Crystal record: BaSr2Pd (Cmcm)

The starting structure is a calculated one from the Alexandria database (agm003619416).

Structure relaxed by r2SCAN in our DFT code. Also run on that structure: the hybrid HSE06 (our DFT code). Relaxed separately: PBEsol (our DFT code) and the machine-learned potential MACE-MPA-0.

Computing times, on virtual CPUs of a shared AMD EPYC server
Method | k-points | One run
r2SCAN (our DFT code) | 9×9×4 | 2.6 min on 1 CPU
r2SCAN (VASP) | 9×9×4 | not given
PBEsol (our DFT code) | 9×9×4 | 63 s on 1 CPU
r2SCAN-L (VASP) | 9×9×4 | not given
r2SCAN+SOC (our DFT code) | 9×9×4 | 86 s on 8 CPUs
HSE06 (our DFT code) | 9×9×4 | 84 s on 16 CPUs
HSE12s (our DFT code) | 9×9×4 | 78 s on 16 CPUs
MACE-MPA-0 | n/a | under 1 s on 1 CPU
One run is the wall time to compute the 8-atom cell from scratch, at fixed geometry with those k-points, plus any analysis of its bands, orbitals and charges, which differs between methods.

HSE06 tends to make a metal's bands too wide and its moments too large, so a GGA is often nearer to measurement. The density of states is a broadened average over interpolated bands, and can be 20% or more from the value at the Fermi level itself.

The crystal is orthorhombic (Cmcm). Its primitive cell in extended XYZ format, in Å:
8
Lattice="2.1709 -7.2371 0 2.1709 7.2371 0 0 0 10.6686" pbc="T T T"
Sr 2.171 -2.174 0.789
Sr 2.171 2.174 9.879
Sr 2.171 2.174 6.124
Sr 2.171 -2.174 4.545
Pd 2.171 3.566 2.667
Pd 2.171 -3.566 8.001
Ba 2.171 -5.957 2.667
Ba 2.171 5.957 8.001

Property | Method and value
Formation energy (eV/atom) | r2SCAN gives −0.341, PBEsol gives −0.329, MACE-MPA-0 gives −0.348
Volume per atom (Å³) | r2SCAN gives 41.90, PBEsol gives 38.89, MACE-MPA-0 gives 41.38
Bulk modulus (GPa) | PBEsol gives 18, MACE-MPA-0 gives 20
Density of states at E_F (states/eV per atom) | r2SCAN gives 0.58, HSE06 gives 0.49, PBEsol gives 0.57
Shear modulus (GPa) | PBEsol gives 10, MACE-MPA-0 gives 9
Debye temperature from elasticity (K) | PBEsol gives 146, MACE-MPA-0 gives 142
Highest phonon at Γ (cm⁻¹) | PBEsol gives 123, MACE-MPA-0 gives 114

It has no band gap in r2SCAN. It has none in HSE06 or HSE12s either.

At 0 K, PBEsol finds no imaginary vibration at the zone centre.